Crystal record: TiNbS3Se (P3m1)

This crystal was built from TiMoS3Se (P3m1; itself made from MoS2 by substitution) by replacing Mo by Nb.

We optimised the atoms and lattice with plane-wave rev-vdW-DF2 in VASP, keeping the symmetry. We then ran r2SCAN (VASP) on the result.

Computing times, on virtual CPUs of a shared server
Method | k-points | One run
rev-vdW-DF2 (VASP) | 11×11×1 | 5 min on 16 CPUs
r2SCAN (VASP) | 11×11×1 | 35 min on 4 CPUs
One run is the wall time to compute the 12-atom cell from scratch, at fixed geometry with those k-points, plus any analysis of its bands, orbitals and charges, which differs between methods.

The density of states is a broadened average over interpolated bands, and can be 20% or more from the value at the Fermi level itself. The formation energy's elemental references include the S8 molecule.

Formation energy (eV/atom): rev-vdW-DF2 gives −1.187
Volume per atom (Å³): rev-vdW-DF2 gives 19.76
Density of states within 0.4 eV of E_F (states/eV per atom): rev-vdW-DF2 gives 0.59, r2SCAN gives 0.52

It has no band gap in rev-vdW-DF2.

The crystal is trigonal (P3m1). Its primitive cell in extended XYZ format, in Å:
12
Lattice="-3.3626 0 0 1.6813 -2.9121 0 0 0 24.2206" pbc="T T T"
S 0 -1.941 19.761
S 0 0 13.524
S 0 -1.941 22.746
S 0 0 4.506
S 0 0 1.403
S 0 -1.941 10.633
Ti 0 0 21.262
Ti 0 0 9.205
Se 0 0 16.783
Se 0 -1.941 7.507
Nb 0 -1.941 15.042
Nb 0 -1.941 2.952